Relaxed structures from a DFT study of interstitial Zn in Si3N4 (P31c)

They can include metastable forms and reference structures, such as a clean host or a free molecule. Learned potentials proposed many of the starting structures, and made any amorphous part.

A periodic cell (N96Si72Zn, charge -4), relaxed in r2SCAN:
169
Lattice="0 13.4278 0 11.6288 6.7139 0 -3.8763 6.7139 -11.2395" pbc="T T T"
Si 3.607 12.975 -11.204
Si 1.585 17.249 -11.238
Si 2.552 23.611 -11.215
N -2.552 18.121 -11.083
N 4.87 22.249 -11.061
N -2.626 8.874 -11.022
N 1.199 11.296 -10.993
N -2.474 13.414 -11.033
N 1.195 15.569 -11.025
N 5.129 18.02 -11.023
N 1.429 20.127 -11.018
N 5.037 13.822 -10.866
Si 6.098 12.734 -9.862
N 2.68 9.347 -9.671
N -1.702 11.132 -9.697
N 2.752 13.166 -9.687
N -1.174 16.072 -9.722
N 6.624 16.087 -9.698
N 2.184 17.821 -9.7
N 6.719 19.832 -9.698
N -1.015 19.862 -9.707
N 5.811 11.024 -9.566
Si 1.276 12.31 -9.588
Si -1.657 12.864 -9.599
N -0.037 13.444 -9.595
N 7.743 13.444 -9.615
Si 0.295 15.142 -9.604
Si 8.066 15.117 -9.623
Si 5.182 19.009 -9.598
Si -2.572 19.053 -9.648
Si 2.238 19.556 -9.597
N 3.858 20.116 -9.56
Si 4.147 21.842 -9.599
N -0.015 8.966 -8.717
N 3.878 15.678 -8.72
N 7.72 22.386 -8.695
Si 3.703 13.964 -8.477
Si -0.226 7.276 -8.428
Si 1.551 9.624 -8.414
Si -1.369 10.001 -8.412
Si -2.316 16.34 -8.435
Si 5.463 16.302 -8.435
Si 2.527 16.692 -8.428
Si 7.51 20.689 -8.408
Si 6.306 23.413 -8.383
N 5.324 13.425 -8.265
N -2.633 8.829 -8.224
N 1.173 11.303 -8.198
N -2.469 13.462 -8.207
N 1.227 15.558 -8.216
N -2.67 18.021 -8.238
N 5.089 17.999 -8.204
N 1.417 20.166 -8.209
N 5.1 22.175 -8.189
N -1.03 7.019 -6.9
N 2.18 9.031 -6.892
N -1.17 10.813 -6.874
N 2.864 13.741 -6.927
Si 6.122 13.971 -6.86
N 6.074 15.727 -6.9
N -1.69 15.751 -6.905
N 2.709 17.523 -6.899
N 6.723 20.421 -6.873
Si 2.241 7.296 -6.786
N 6.609 10.767 -6.843
Si 0.3 11.736 -6.766
Si 8.065 11.718 -6.806
N -0.002 13.441 -6.801
N 7.76 13.413 -6.806
Si -1.634 14.013 -6.777
Si 1.332 14.55 -6.801
Si 9.057 14.547 -6.806
Si 4.192 18.421 -6.78
N 3.864 20.118 -6.751
Si 5.187 21.229 -6.765
N 3.882 11.188 -5.915
N 0 17.909 -5.926
N 7.76 17.893 -5.935
Si -0.233 6.171 -5.612
Si 2.522 10.157 -5.612
Si 5.45 10.529 -5.594
Si 3.674 12.897 -5.649
Si 6.422 16.847 -5.617
Si -1.347 16.861 -5.611
Si 9.337 17.238 -5.556
Si 1.57 17.255 -5.621
Si 7.555 19.573 -5.601
N 1.41 6.702 -5.407
N 5.085 8.836 -5.393
N 1.266 11.335 -5.41
N 9.011 11.313 -5.415
N 5.324 13.394 -5.433
N 8.95 15.55 -5.429
N 1.207 15.569 -5.417
N 5.128 18.01 -5.395
N 9.188 20.12 -5.392
N -1.151 2.603 -4.091
N -1.027 6.418 -4.085
N 2.7 9.29 -4.116
N 6.058 11.108 -4.067
N 2.876 13.216 -4.142
N 6.625 16.044 -4.078
N 2.205 17.86 -4.109
N 6.728 19.832 -4.085
Si 2.229 6.164 -3.972
N 3.876 6.709 -3.964
Si 4.176 8.414 -3.978
Si 1.385 12.316 -3.96
Si 9.077 12.292 -3.977
Si 6.134 12.849 -3.999
N 0.029 13.413 -4.021
N 7.757 13.4 -4.011
Si 0.33 15.113 -3.97
Si 8.114 15.108 -3.975
N 9.908 17.813 -4.047
Si 5.2 19.018 -3.973
Si 10.022 19.522 -3.941
N 3.917 15.71 -3.154
N 7.755 8.937 -3.128
N 0.009 9.028 -3.025
Si 7.547 7.248 -2.79
Si -0.27 7.355 -2.802
Si 9.351 9.544 -2.77
Si 1.597 9.677 -2.801
Si 6.413 9.972 -2.807
Si 3.686 14.021 -2.839
Si 5.489 16.331 -2.799
Si 2.565 16.741 -2.836
N 1.392 6.756 -2.596
N 5.104 8.847 -2.601
N 8.967 11.258 -2.605
N 1.528 11.361 -2.592
N 5.32 13.472 -2.616
N 9.064 15.419 -2.642
N 1.3 15.607 -2.637
N 5.097 18.017 -2.582
N 9.173 20.159 -2.589
Si 10.303 16.902 -2.442
N 2.721 4.117 -1.287
N 6.661 7.026 -1.305
N 2.296 9.035 -1.301
N 9.968 8.983 -1.272
N 6.61 10.775 -1.27
Si 0.161 11.754 -1.257
N 0.128 13.552 -1.344
N 10.557 13.681 -1.276
N 2.931 13.828 -1.286
N 6.059 15.752 -1.259
Si 4.199 5.019 -1.155
N 3.859 6.714 -1.163
Si 2.239 7.307 -1.185
Si 5.164 7.849 -1.184
Si 8.079 11.703 -1.179
N 7.728 13.379 -1.183
Si 6.128 14.012 -1.169
Si 9.018 14.55 -1.181
Si 1.373 14.611 -1.208
Si 10.025 7.053 -1.055
N -0.001 4.469 -0.31
N 3.918 11.217 -0.314
N 7.684 17.997 -0.289
N 10.305 18.814 -0.323
Si 9.344 17.328 -0.203
Si 1.574 3.836 -0.002
Si 10.273 10.113 -0.026
Si 2.542 10.211 -0.036
Si 3.65 12.902 -0.013
Si 11.385 12.859 -0.01
Zn 11.449 16.026 -0.005

A periodic cell (N96Si72Zn, charge -3, atomic moments summing to 0.5 μB), relaxed in r2SCAN:
169
Lattice="0 13.4278 0 11.6288 6.7139 0 -3.8763 6.7139 -11.2395" pbc="T T T"
Si -1.354 16.885 -11.206
Si 1.571 17.257 -11.232
Si 7.543 19.62 -11.196
Si 5.452 23.968 -11.208
N -2.675 8.877 -11.04
N 1.258 11.325 -11.041
N -2.441 13.426 -11.005
N 5.312 13.413 -11.017
N 1.211 15.571 -11.008
N -2.629 18.047 -11.009
N 5.12 18.051 -11.022
N 1.431 20.113 -11.048
N 5.076 22.287 -11.013
N -1.018 19.854 -9.764
N 2.722 9.344 -9.736
N -1.673 11.14 -9.741
N 2.851 13.139 -9.728
N 6.559 16.047 -9.738
N -1.152 16.069 -9.681
N 2.191 17.835 -9.707
N 6.729 19.836 -9.675
N 6.062 24.553 -9.686
Si 1.328 12.315 -9.616
Si -1.615 12.863 -9.588
Si 6.131 12.864 -9.584
N 0.014 13.444 -9.596
N 7.759 13.46 -9.596
Si 0.322 15.147 -9.574
Si 8.051 15.173 -9.616
Si 5.191 19.026 -9.586
Si -2.544 19.055 -9.577
Si 2.234 19.573 -9.602
N 3.872 20.146 -9.609
Si 4.186 21.847 -9.584
N -0.003 8.99 -8.765
N 3.871 15.67 -8.768
N 7.751 22.383 -8.752
Si -0.249 7.29 -8.451
Si 1.588 9.611 -8.443
Si -1.365 10.026 -8.441
Si 3.638 13.989 -8.436
Si -2.316 16.335 -8.411
Si 5.443 16.308 -8.432
Si 2.54 16.721 -8.416
Si 7.542 20.698 -8.407
Si 6.406 23.419 -8.409
N -2.718 8.954 -8.24
N 1.237 11.315 -8.239
N -2.442 13.472 -8.215
N 5.271 13.455 -8.226
N 1.263 15.562 -8.204
N -2.712 18.012 -8.22
N 5.102 17.993 -8.224
N 1.411 20.177 -8.24
N 5.15 22.236 -8.216
N -1.233 7.036 -7.128
N 2.323 9.002 -7.011
N -1.158 10.94 -6.983
N 6.561 10.797 -6.876
N 2.843 13.732 -6.914
Si 8.964 14.553 -6.879
N 6.038 15.732 -6.899
N -1.745 15.761 -6.882
N 2.77 17.505 -6.883
N 6.771 20.433 -6.874
Si 2.307 7.272 -6.823
Si 8.042 11.73 -6.767
Si 0.322 11.822 -6.847
N 7.664 13.408 -6.813
N -0.007 13.509 -6.816
Si -1.639 14.045 -6.779
Si 6.059 13.994 -6.774
Si 1.336 14.583 -6.767
Si 4.241 18.42 -6.772
N 3.951 20.112 -6.841
Si 5.231 21.243 -6.78
N 0.034 17.797 -6.028
N 3.773 11.102 -5.887
N 7.887 17.864 -5.888
Zn -0.256 6.292 -5.65
Si 2.247 10.019 -5.551
Si 5.365 10.518 -5.619
Si 3.57 12.784 -5.628
Si 6.529 16.842 -5.624
Si -1.323 16.921 -5.634
Si 1.561 17.276 -5.628
Si 7.595 19.531 -5.614
N 1.308 11.561 -5.478
N 8.71 15.516 -5.481
Si 9.576 17.079 -5.54
N 1.651 6.706 -5.413
N 5.12 8.813 -5.389
N 8.972 11.313 -5.386
N 5.228 13.353 -5.415
N 1.29 15.547 -5.359
N 5.216 18.021 -5.413
N 9.197 20.161 -5.384
Si 0.009 9.076 -5.091
N -1.158 2.64 -4.089
N 6.016 11.095 -4.082
N 2.85 13.145 -4.062
N 6.572 16.031 -4.064
N 2.209 17.832 -4.082
N 6.777 19.814 -4.077
Si 2.298 6.145 -4
Si 4.234 8.399 -3.963
N 2.806 9.357 -3.982
Si 9.055 12.314 -3.961
Si 1.311 12.373 -3.977
Si 6.073 12.823 -3.995
N 7.69 13.393 -3.963
Si 8.022 15.083 -3.984
Si 0.32 15.167 -3.983
N 9.886 17.898 -3.975
Si 5.248 19.007 -3.985
Si 9.992 19.608 -3.958
N -1.137 6.433 -3.891
N 3.95 6.698 -3.925
N -0.011 13.475 -3.939
N 0.016 8.96 -3.114
N 7.752 8.956 -3.117
N 3.873 15.68 -3.1
Si -0.226 7.202 -2.756
Si 7.537 7.274 -2.808
Si 1.633 9.634 -2.769
Si 9.325 9.61 -2.823
Si 6.406 9.994 -2.808
Si 3.659 13.996 -2.814
Si 5.443 16.325 -2.81
Si 2.521 16.717 -2.818
Si 10.237 16.734 -2.769
N 1.447 6.743 -2.585
N 5.155 8.819 -2.567
N 1.199 11.311 -2.6
N 8.916 11.272 -2.582
N 5.289 13.451 -2.592
N 8.988 15.545 -2.599
N 1.24 15.567 -2.58
N 5.106 18.009 -2.585
N 9.18 20.207 -2.566
N 2.72 4.113 -1.285
N 6.736 7.023 -1.27
N 9.945 9.051 -1.278
N 6.585 10.816 -1.268
N 2.845 13.745 -1.288
N 6.067 15.745 -1.281
Si 4.196 5.025 -1.18
Si 2.251 7.299 -1.16
Si 10.006 7.322 -1.156
Si 5.207 7.84 -1.152
N 2.172 9.04 -1.228
Si 0.321 11.738 -1.158
Si 8.058 11.731 -1.168
N 0.003 13.439 -1.152
N 7.763 13.437 -1.168
N 10.639 13.809 -1.19
Si 6.131 14.01 -1.183
Si 1.318 14.566 -1.173
Si 9.077 14.563 -1.163
N 10.487 17.507 -1.231
N 3.884 6.726 -1.144
N -0.004 4.507 -0.308
N 3.876 11.188 -0.322
N 7.767 17.913 -0.318
Si 1.573 3.849 -0.015
Si 7.547 6.171 -0.003
Si 10.271 10.181 -0.008
Si 3.66 12.881 -0.028
Si 6.411 16.876 -0.016

A periodic cell (N96Si72Zn, charge -1, atomic moments summing to 0.5 μB), relaxed in r2SCAN:
169
Lattice="0 13.4278 0 11.6288 6.7139 0 -3.8763 6.7139 -11.2395" pbc="T T T"
Si -2.28 10.514 -11.199
Si 6.371 16.848 -11.203
Si 1.548 17.238 -11.23
Si -0.225 19.577 -11.231
Si 7.527 19.6 -11.208
Si 5.442 23.956 -11.236
N -2.68 8.828 -11.027
N 1.258 11.324 -11.015
N -2.451 13.394 -11.027
N 5.294 13.381 -11.014
N 1.201 15.551 -11.022
N -2.643 18.005 -11.015
N 5.113 18.041 -11.031
N 1.41 20.118 -11.019
N 5.083 22.267 -11.021
N 2.712 9.327 -9.713
N -1.675 11.103 -9.677
N 2.849 13.116 -9.708
N -1.168 16.029 -9.714
N 6.582 16.029 -9.68
N 2.176 17.823 -9.708
N -1.037 19.823 -9.7
N 6.708 19.851 -9.694
N 6.06 24.53 -9.704
Si 1.319 12.302 -9.591
Si -1.63 12.839 -9.594
Si 6.117 12.836 -9.594
N -0.002 13.418 -9.591
N 7.749 13.415 -9.587
Si 0.308 15.118 -9.603
Si 8.059 15.116 -9.594
Si -2.567 19.005 -9.597
Si 5.184 19.018 -9.594
Si 2.236 19.557 -9.6
N 3.866 20.136 -9.586
Si 4.184 21.837 -9.599
N -0.001 8.941 -8.734
N 3.875 15.657 -8.747
N 7.745 22.373 -8.745
Si -0.229 7.253 -8.427
Si 1.572 9.599 -8.433
Si -1.35 9.974 -8.41
Si 3.658 13.969 -8.435
Si -2.311 16.308 -8.442
Si 5.441 16.312 -8.412
Si 2.522 16.691 -8.446
Si 7.528 20.69 -8.418
Si 6.396 23.407 -8.428
N -2.633 8.816 -8.21
N 1.205 11.284 -8.209
N -2.459 13.441 -8.215
N 5.299 13.442 -8.209
N 1.244 15.532 -8.223
N -2.671 17.994 -8.213
N 5.083 18.003 -8.212
N 1.414 20.155 -8.213
N 5.116 22.249 -8.212
N -1.038 7.006 -6.898
N 2.194 9.024 -6.907
N -1.157 10.795 -6.883
N 6.594 10.803 -6.9
N 2.846 13.721 -6.91
N -1.689 15.733 -6.926
N 6.051 15.734 -6.883
N 2.716 17.517 -6.929
N 6.72 20.447 -6.891
Si 2.238 7.292 -6.794
Si 0.315 11.718 -6.779
Si 8.07 11.714 -6.785
N 0.001 13.421 -6.787
N 7.747 13.416 -6.783
Si -1.632 14 -6.785
Si 6.115 13.997 -6.78
Si 1.321 14.544 -6.798
Si 9.06 14.54 -6.781
Si 4.183 18.439 -6.784
N 3.869 20.141 -6.782
Si 5.188 21.264 -6.782
N 3.876 11.186 -5.947
N 0.007 17.887 -5.877
N 7.745 17.895 -5.935
Si -0.231 6.157 -5.613
Si 2.536 10.143 -5.626
Si 5.45 10.546 -5.618
Si 3.646 12.871 -5.624
Si -1.35 16.827 -5.622
Si 6.392 16.869 -5.612
Si 1.606 17.246 -5.625
Si 9.314 17.246 -5.617
Si 7.525 19.583 -5.615
N 1.405 6.719 -5.408
N 5.09 8.86 -5.407
N 1.253 11.289 -5.403
N 9.011 11.305 -5.405
N 5.283 13.403 -5.402
N 1.236 15.552 -5.414
N 8.937 15.563 -5.404
N 5.14 18.051 -5.412
N 9.174 20.084 -5.417
N -1.228 15.829 -4.21
N 2.396 17.869 -4.215
N -1.078 6.461 -4.11
N 2.732 9.338 -4.085
N 6.048 11.122 -4.086
N 2.847 13.107 -4.092
N 6.563 16.06 -4.075
N 9.922 17.803 -4.082
N 6.739 19.853 -4.082
Si 2.289 6.151 -4.022
N 3.903 6.75 -3.976
Si 4.221 8.44 -3.966
Si 1.328 12.272 -3.973
Si 9.02 12.33 -3.993
Si 6.093 12.857 -3.966
N -0.004 13.351 -3.998
N 7.713 13.456 -3.995
Si 0.303 15.043 -4.031
Si 8.036 15.143 -3.975
Si 5.203 19.035 -3.974
Si 9.987 19.54 -3.98
N 0 8.942 -3.12
N 7.832 8.983 -3.087
N 3.793 15.717 -3.089
Si -0.223 7.255 -2.819
Si 7.564 7.302 -2.813
Si 1.577 9.585 -2.81
Si 9.47 9.717 -2.796
Si 6.473 10.007 -2.806
Si 3.601 14.026 -2.808
Si 5.381 16.329 -2.813
Si 10.27 16.684 -2.81
Si 2.35 16.78 -2.798
N 1.442 6.744 -2.625
N 5.171 8.84 -2.596
N 1.214 11.267 -2.583
N 8.73 11.34 -2.64
N 5.261 13.488 -2.599
N 1.268 15.353 -2.644
N 8.989 15.529 -2.591
N 5.09 18.027 -2.588
N 9.182 20.134 -2.585
Zn 0.001 4.265 -2.55
N 6.74 7.026 -1.28
N 2.187 9.012 -1.277
N 2.845 13.704 -1.257
N 10.599 13.712 -1.276
N 6.028 15.755 -1.28
N 10.465 17.492 -1.274
N 2.744 4.081 -1.216
Si 4.196 5.011 -1.163
N 3.887 6.716 -1.167
Si 2.256 7.278 -1.179
Si 9.99 7.273 -1.162
Si 5.209 7.838 -1.178
N 9.918 8.998 -1.221
N 6.553 10.811 -1.249
Si 0.305 11.696 -1.166
Si 8.002 11.745 -1.156
Si 6.089 14.026 -1.171
Si 1.308 14.494 -1.165
Si 9.057 14.538 -1.168
N -0.016 13.386 -1.145
N 7.718 13.45 -1.145
N 3.859 11.177 -0.299
N 7.75 17.893 -0.312
N -0.002 4.465 -0.193
Si 7.528 6.155 -0.005
Si 2.515 10.139 -0.001
Si 6.394 16.867 -0.006

A periodic cell (N96Si72Zn, charge +1, atomic moments summing to 0.7 μB), relaxed in r2SCAN:
169
Lattice="0 13.4278 0 11.6288 6.7139 0 -3.8763 6.7139 -11.2395" pbc="T T T"
Si -2.271 10.519 -11.209
Si 6.368 16.848 -11.209
Si 7.53 19.63 -11.209
N -2.672 8.848 -11.024
N 1.242 11.312 -11.023
N -2.451 13.404 -11.025
N 5.299 13.41 -11.023
N 1.207 15.564 -11.022
N -2.63 18.028 -11.022
N 5.121 18.031 -11.024
N 1.422 20.119 -11.023
N 5.087 22.276 -11.023
N 2.718 9.334 -9.708
N -1.696 11.116 -9.694
N 2.849 13.121 -9.709
N -1.162 16.045 -9.71
N 6.598 16.052 -9.694
N 2.191 17.827 -9.71
N -1.03 19.84 -9.711
N 6.726 19.829 -9.694
N 6.062 24.542 -9.709
Si 1.318 12.306 -9.596
Si 6.121 12.847 -9.597
Si -1.627 12.854 -9.59
N 0 13.428 -9.595
N 7.752 13.428 -9.595
Si 0.313 15.13 -9.598
Si 8.069 15.123 -9.59
Si -2.558 19.019 -9.599
Si 5.186 19.02 -9.59
Si 2.245 19.562 -9.599
N 3.876 20.142 -9.595
Si 4.189 21.845 -9.597
N 0 8.954 -8.744
N 3.877 15.665 -8.744
N 7.752 22.379 -8.744
Si -0.221 7.265 -8.435
Si 1.573 9.607 -8.433
Si -1.349 9.983 -8.416
Si 3.657 13.976 -8.433
Si -2.305 16.319 -8.434
Si 5.443 16.318 -8.416
Si 2.525 16.7 -8.434
Si 7.534 20.697 -8.416
Si 6.399 23.415 -8.433
N -2.631 8.826 -8.209
N 1.204 11.293 -8.213
N -2.453 13.451 -8.21
N 5.302 13.453 -8.213
N 1.244 15.544 -8.214
N -2.665 18.006 -8.213
N 5.083 18.007 -8.209
N 1.421 20.162 -8.214
N 5.124 22.251 -8.213
N -1.028 7.018 -6.902
N 2.187 9.028 -6.901
N -1.159 10.809 -6.893
N 6.593 10.808 -6.902
N 2.849 13.733 -6.902
N -1.687 15.743 -6.902
N 6.064 15.741 -6.892
N 2.715 17.524 -6.902
N 6.724 20.448 -6.893
Si 2.247 7.296 -6.795
Si 0.315 11.726 -6.785
Si 8.063 11.726 -6.795
N 0.001 13.428 -6.782
N 7.752 13.426 -6.782
Si -1.628 14.007 -6.786
Si 6.121 14.006 -6.785
Si 1.319 14.547 -6.795
Si 9.068 14.548 -6.785
Si 4.188 18.442 -6.786
N 3.875 20.143 -6.783
Si 5.193 21.265 -6.785
N 3.876 11.19 -5.934
N 0 17.904 -5.906
N 7.752 17.904 -5.935
Si -0.221 6.171 -5.629
Si 2.526 10.154 -5.626
Si 5.448 10.538 -5.626
Si 3.654 12.877 -5.626
Si -1.357 16.865 -5.629
Si 6.403 16.87 -5.619
Si 1.578 17.248 -5.629
Si 9.323 17.252 -5.619
Si 7.532 19.59 -5.62
N 1.422 6.695 -5.405
N 5.085 8.852 -5.401
N 1.247 11.312 -5.401
N 8.996 11.312 -5.404
N 5.296 13.405 -5.402
N 1.21 15.562 -5.404
N 8.963 15.563 -5.403
N 5.12 18.026 -5.403
N 9.174 20.122 -5.403
N -1.178 2.589 -4.096
N -1.046 6.44 -4.097
N 2.716 9.334 -4.09
N 6.063 11.113 -4.091
N 2.849 13.122 -4.091
N 6.6 16.052 -4.086
N 2.225 17.827 -4.097
N 9.932 17.831 -4.086
N 6.725 19.828 -4.086
Si 2.264 6.146 -3.995
N 3.882 6.719 -3.974
Si 4.191 8.421 -3.979
Si 1.321 12.301 -3.979
Si 9.05 12.315 -3.995
Si 6.116 12.847 -3.979
N 0.001 13.42 -3.974
N 7.745 13.43 -3.974
Si 0.315 15.108 -3.995
Si 8.068 15.132 -3.981
Si 5.194 19.017 -3.981
Si 9.995 19.563 -3.981
N 7.729 8.945 -3.127
N 0.005 8.975 -3.127
N 3.894 15.649 -3.127
Si -0.23 7.308 -2.822
Si 7.523 7.255 -2.81
Si 1.582 9.618 -2.812
Si 9.291 9.575 -2.821
Si 6.384 9.989 -2.812
Si 3.662 13.963 -2.812
Si 5.461 16.317 -2.809
Si 2.568 16.687 -2.821
Si 10.273 16.713 -2.809
N 1.412 6.728 -2.599
N 5.112 8.832 -2.589
N 1.216 11.299 -2.588
N 8.972 11.287 -2.599
N 5.3 13.439 -2.589
N 9.008 15.535 -2.596
N 1.244 15.555 -2.599
N 5.073 18.001 -2.596
N 9.176 20.176 -2.596
Zn 0.001 4.476 -2.462
N 2.713 4.088 -1.277
N 6.72 7.017 -1.278
N 2.183 9.028 -1.28
N 9.936 9.034 -1.277
N 6.594 10.805 -1.28
N 2.85 13.737 -1.28
N 10.608 13.734 -1.278
N 6.069 15.739 -1.278
N 10.469 17.528 -1.278
Si 4.195 5.017 -1.167
N 3.873 6.714 -1.166
Si 2.25 7.3 -1.169
Si 9.999 7.287 -1.168
Si 5.192 7.838 -1.167
Si 0.316 11.726 -1.167
Si 8.057 11.727 -1.169
N 0.001 13.431 -1.167
N 7.754 13.425 -1.166
Si 6.121 14.005 -1.167
Si 1.32 14.543 -1.169
Si 9.063 14.552 -1.168
N 0 4.476 -0.32
N 3.876 11.19 -0.316
N 7.752 17.904 -0.313
Si 7.53 6.163 0
Si 2.525 10.156 0
Si 5.447 10.537 0
Si 3.656 12.877 0
Si 6.402 16.868 0
Si 9.325 17.252 0

A periodic cell (N48Si36Zn, charge -2), relaxed in r2SCAN:
85
Lattice="3.8763 -6.7139 5.6197 -7.7525 0 5.6197 -3.8763 -6.7139 -5.6197" pbc="T T T"
N -3.918 -6.719 -3.963
N -2.752 -8.861 -2.624
N -6.373 -6.67 -2.614
N -2.646 -4.603 -2.593
N -1.688 -11.125 -1.276
N -1.021 -6.42 -1.277
N -5.596 -4.39 -1.312
N -1.16 -2.641 -1.286
N -5.055 -9.376 -1.223
Si -3.616 -8.435 -1.154
N -3.899 -6.713 -1.174
N -8.753 -6.514 -1.247
Si -5.536 -6.12 -1.199
Si -2.562 -5.605 -1.177
Si -1.351 -10.003 0.012
Si -7.929 -7.295 0.033
Si -0.215 -7.286 0.007
Si -5.252 -3.263 -0.039
Si -2.308 -2.878 -0.015
N -2.572 -8.793 0.164
N -6.334 -6.659 0.217
N -2.652 -4.556 0.18
Si -6.117 -9.728 0.255
N -5.095 -8.832 1.406
N -1.201 -10.842 1.529
N -1.019 -7.025 1.519
N -8.867 -6.921 1.477
N -5.023 -4.059 1.505
N -1.712 -2.317 1.538
Si -10.352 -7.832 1.622
Si -2.581 -7.835 1.616
Si -5.399 -7.194 1.579
N -3.793 -6.608 1.614
Si -3.528 -4.944 1.611
Si -1.673 -0.578 1.639
Si 0.284 -11.736 1.657
N -3.96 -11.18 2.458
N -7.754 -4.493 2.507
N -0.007 -4.488 2.501
Si -5.477 -10.147 2.63
Si -4.179 -12.85 2.806
Si -2.392 -10.549 2.774
Zn -7.648 -9.008 2.808
Si -7.965 -6.205 2.796
Si -0.204 -6.182 2.783
Si -6.176 -3.836 2.793
Si 1.568 -3.839 2.8
Si -9.102 -3.457 2.8
Si -1.347 -3.43 2.854
N -2.65 -8.849 3.004
N 1.441 -6.705 3.001
N -6.264 -6.587 2.959
N -2.621 -4.587 2.995
N -6.557 -2.149 3.005
N -6.438 -11.599 3.119
N -5.082 -9.387 4.296
N -1.025 -6.461 4.286
N -5.533 -4.381 4.331
Si -3.62 -8.471 4.392
N -3.893 -6.766 4.381
Si 2.254 -6.156 4.436
Si -5.484 -6.122 4.429
Si -2.566 -5.663 4.352
Si -7.437 -1.745 4.445
Si -6.404 -12.435 4.547
N -0.008 -8.958 5.277
N -7.728 -8.989 5.42
N -3.812 -2.273 5.487
Si -6.145 -9.655 5.62
Si -0.24 -7.274 5.599
Si -5.195 -3.297 5.647
N -2.656 -4.713 5.718
N -2.663 -8.838 5.798
N -6.323 -6.74 5.802
N 1.402 -6.748 5.813
N -6.495 -2.143 5.831
N -6.547 -11.334 5.869
N -5.527 -9.039 7.142
N -1.033 -7.063 7.133
N -5.07 -4.187 7.138
Si -2.592 -7.834 7.229
Si -5.466 -7.28 7.227
N -3.866 -6.697 7.235
Si -3.424 -4.909 7.264
N -3.895 -6.785 10.144

A periodic cell (N48Si36Zn, charge -2), relaxed in r2SCAN:
85
Lattice="3.8763 -6.7139 5.6197 -7.7525 0 5.6197 -3.8763 -6.7139 -5.6197" pbc="T T T"
N -3.789 -6.687 -3.977
Si -5.166 -7.601 -3.357
N -2.505 -8.84 -2.596
N -2.657 -4.557 -2.582
N -6.342 -6.646 -2.502
Si -3.804 -8.326 -1.466
N -1.108 -6.464 -1.318
N -8.781 -6.39 -1.268
N -5.636 -4.334 -1.252
N -1.226 -2.505 -1.29
N -1.67 -11.116 -1.244
Si -2.601 -5.565 -1.165
N -5.037 -9.555 -1.119
N -3.927 -6.603 -1.063
Si -5.546 -6.048 -1.093
Si -1.433 -9.928 -0.007
Si -7.969 -7.261 -0.001
Si -0.259 -7.25 -0.001
Si -5.255 -3.232 0.016
Si -2.36 -2.813 0.019
Si -6.204 -9.662 0.079
N -2.699 -8.759 0.132
N -2.726 -4.534 0.206
N -6.351 -6.704 0.266
Zn -0.02 -4.446 0.283
N -1.177 -10.761 1.541
N -8.733 -6.979 1.527
N -1.054 -7.001 1.547
N -5.058 -4.07 1.539
Si 0.288 -11.707 1.637
N -5.622 -9.024 1.593
Si -2.614 -7.835 1.578
Si -3.588 -5.004 1.643
N -1.783 -2.412 1.586
Si -10.235 -7.805 1.652
Si -5.532 -7.291 1.667
N -3.917 -6.699 1.674
N -3.903 -11.181 2.497
N -7.764 -4.45 2.572
N 0.002 -4.474 2.635
Si -4.079 -12.877 2.81
Si -2.332 -10.517 2.801
Si -5.251 -10.158 2.839
Si -7.984 -6.149 2.831
Si -6.176 -3.808 2.834
Si -9.13 -3.409 2.841
Si -0.241 -6.182 2.869
Si 1.599 -3.809 2.875
Si -1.397 -3.476 2.905
N -6.531 -11.31 3.049
N -2.711 -8.832 3.006
N 1.409 -6.685 3.037
N -2.653 -4.66 3.041
N -6.556 -2.127 3.049
N -6.346 -6.676 3.054
N -5.436 -4.4 4.3
N -5.051 -9.34 4.363
N -1.058 -6.423 4.383
Si -6.445 -12.295 4.476
Si -3.578 -8.422 4.454
N -3.89 -6.736 4.482
Si -5.495 -6.137 4.459
Si 2.209 -6.149 4.535
Si -2.58 -5.616 4.483
Si -7.46 -1.65 4.463
N -7.78 -8.938 5.325
N -0.054 -8.92 5.306
N -3.875 -2.245 5.352
Si -6.211 -9.585 5.634
Si -5.244 -3.284 5.632
Si -0.17 -7.225 5.669
N -6.318 -6.788 5.825
N -6.46 -2.036 5.812
N -6.539 -11.271 5.852
N -2.676 -8.823 5.862
N 1.425 -6.754 5.872
N -2.729 -4.622 5.883
N -5.582 -9.028 7.165
N -1.042 -7.022 7.183
N -5.065 -4.121 7.167
Si -2.57 -7.829 7.279
Si -5.528 -7.3 7.287
N -3.9 -6.73 7.299
Si -3.601 -5.037 7.302
N -3.884 -6.683 10.08
